Relaxed structures: Ba2CaWO6

In Ba2CaWO6, every W atom was replaced by Mo or Te. Each began in the structure of Ba2CaWO6, and the atoms and the lattice relaxed within its symmetry.

Ba2CaWO6 (I4/m), relaxed in PW91 (Quantum ESPRESSO):
{"group": "I4/m", "cell": {"a": 5.952, "c": 8.498}, "sites": [["Ba", "4d", 0, 0.5, 0.25], ["Ca", "2a", 0, 0, 0], ["O", "4e", 0, 0, 0.2715], ["O", "8h", 0.1927, 0.263, 0.5], ["W", "2b", 0, 0, 0.5]]}

Ba2CaMoO6 (I4/m), relaxed in LDA (VASP):
{"group": "I4/m", "cell": {"a": 5.811, "c": 8.335}, "sites": [["Ba", "4d", 0, 0.5, 0.25], ["Ca", "2a", 0, 0, 0], ["Mo", "2b", 0, 0, 0.5], ["O", "4e", 0, 0, 0.2703], ["O", "8h", 0.1897, 0.2683, 0.5]]}

Ba2CaTeO6 (I4/m), relaxed in LDA (VASP) (doubtful):
{"group": "I4/m", "cell": {"a": 5.859, "c": 8.314}, "sites": [["Ba", "4d", 0, 0.5, 0.25], ["Ca", "2a", 0, 0, 0], ["O", "4e", 0, 0, 0.2682], ["O", "8h", 0.2114, 0.2518, 0.5], ["Te", "2b", 0, 0, 0.5]]}

Ba2CaTeO6 (I4/m), relaxed in PW91 (Quantum ESPRESSO):
{"group": "I4/m", "cell": {"a": 5.989, "c": 8.499}, "sites": [["Ba", "4d", 0, 0.5, 0.25], ["Ca", "2a", 0, 0, 0], ["O", "4e", 0, 0, 0.2692], ["O", "8h", 0.2084, 0.2525, 0.5], ["Te", "2b", 0, 0, 0.5]]}
